Relaxed structures: Sn3Ge2Si

A uniaxial stress strained Sn3Ge2Si along [100]. Positive strain is tensile. Indices refer to the conventional cell of the ordered crystal (Cm). The atoms and the rest of the lattice relaxed, so that the only stress is the imposed one.

Sn3Ge2Si (Cm), relaxed in PBEsol (VASP):
{"group": "Cm", "cell": {"a": 14.186, "b": 4.277, "c": 6.082, "beta": 115.02}, "sites": [["Ge", "2a", 0.323, 0, 0.3154], ["Ge", "2a", 0.3305, 0.5, 0.1024], ["Si", "2a", 0.1761, 0, 0.4147], ["Sn", "2a", 0.0012, 0, 0.0284], ["Sn", "2a", 0.1768, 0.5, 0.6601], ["Sn", "2a", 0.4924, 0, 0.7291]]}

Sn3Ge2Si (Cm), -1.2% uniaxial strain along [100], relaxed in r2SCAN (VASP):
{"group": "Cm", "cell": {"a": 14.062, "b": 4.296, "c": 6.103, "beta": 114.74}, "sites": [["Ge", "2a", 0.3233, 0, 0.3153], ["Ge", "2a", 0.33, 0.5, 0.102], ["Si", "2a", 0.176, 0, 0.4153], ["Sn", "2a", 0.0017, 0, 0.0276], ["Sn", "2a", 0.1771, 0.5, 0.6598], ["Sn", "2a", 0.4919, 0, 0.7299]]}

Sn3Ge2Si (Cm), -1.2% uniaxial strain along [100], relaxed in PBEsol (VASP):
{"group": "Cm", "cell": {"a": 14.016, "b": 4.283, "c": 6.09, "beta": 114.72}, "sites": [["Ge", "2a", 0.3233, 0, 0.3146], ["Ge", "2a", 0.33, 0.5, 0.1024], ["Si", "2a", 0.1759, 0, 0.4157], ["Sn", "2a", 0.0018, 0, 0.0279], ["Sn", "2a", 0.1773, 0.5, 0.6601], ["Sn", "2a", 0.4917, 0, 0.7293]]}

Sn3Ge2Si (Cm), -2.4% uniaxial strain along [100], relaxed in r2SCAN (VASP):
{"group": "Cm", "cell": {"a": 13.891, "b": 4.302, "c": 6.11, "beta": 114.44}, "sites": [["Ge", "2a", 0.3236, 0, 0.3146], ["Ge", "2a", 0.3295, 0.5, 0.1021], ["Si", "2a", 0.1757, 0, 0.4162], ["Sn", "2a", 0.0021, 0, 0.0272], ["Sn", "2a", 0.1777, 0.5, 0.6597], ["Sn", "2a", 0.4913, 0, 0.7302]]}

Sn3Ge2Si (Cm), -2.4% uniaxial strain along [100], relaxed in PBEsol (VASP):
{"group": "Cm", "cell": {"a": 13.845, "b": 4.291, "c": 6.099, "beta": 114.41}, "sites": [["Ge", "2a", 0.3236, 0, 0.3138], ["Ge", "2a", 0.3294, 0.5, 0.1025], ["Si", "2a", 0.1756, 0, 0.4167], ["Sn", "2a", 0.0023, 0, 0.0273], ["Sn", "2a", 0.178, 0.5, 0.6601], ["Sn", "2a", 0.4911, 0, 0.7297]]}

Sn3Ge2Si (Cm), -3.6% uniaxial strain along [100], relaxed in r2SCAN (VASP):
{"group": "Cm", "cell": {"a": 13.721, "b": 4.31, "c": 6.118, "beta": 114.12}, "sites": [["Ge", "2a", 0.324, 0, 0.3138], ["Ge", "2a", 0.3289, 0.5, 0.1022], ["Si", "2a", 0.1754, 0, 0.4171], ["Sn", "2a", 0.0027, 0, 0.0266], ["Sn", "2a", 0.1783, 0.5, 0.6597], ["Sn", "2a", 0.4906, 0, 0.7305]]}

Sn3Ge2Si (Cm), -3.6% uniaxial strain along [100], relaxed in PBEsol (VASP):
{"group": "Cm", "cell": {"a": 13.675, "b": 4.3, "c": 6.106, "beta": 114.09}, "sites": [["Ge", "2a", 0.324, 0, 0.3129], ["Ge", "2a", 0.3288, 0.5, 0.1027], ["Si", "2a", 0.1752, 0, 0.4177], ["Sn", "2a", 0.0029, 0, 0.0267], ["Sn", "2a", 0.1787, 0.5, 0.6601], ["Sn", "2a", 0.4904, 0, 0.73]]}

Sn3Ge2Si (Cm), -3.6% uniaxial strain along [100], other dimensions held, relaxed in r2SCAN (VASP):
{"group": "Cm", "cell": {"a": 13.721, "b": 4.291, "c": 6.058, "beta": 114.22}, "sites": [["Ge", "2a", 0.3237, 0, 0.3134], ["Ge", "2a", 0.3292, 0.5, 0.1027], ["Si", "2a", 0.1756, 0, 0.4172], ["Sn", "2a", 0.0025, 0, 0.0269], ["Sn", "2a", 0.1782, 0.5, 0.6598], ["Sn", "2a", 0.4908, 0, 0.7301]]}

Sn3Ge2Si (Cm), -3.6% uniaxial strain along [100], other dimensions held, relaxed in PBEsol (VASP):
{"group": "Cm", "cell": {"a": 13.675, "b": 4.277, "c": 6.044, "beta": 114.23}, "sites": [["Ge", "2a", 0.3237, 0, 0.3125], ["Ge", "2a", 0.3291, 0.5, 0.1032], ["Si", "2a", 0.1755, 0, 0.4176], ["Sn", "2a", 0.0026, 0, 0.0271], ["Sn", "2a", 0.1785, 0.5, 0.6601], ["Sn", "2a", 0.4907, 0, 0.7295]]}
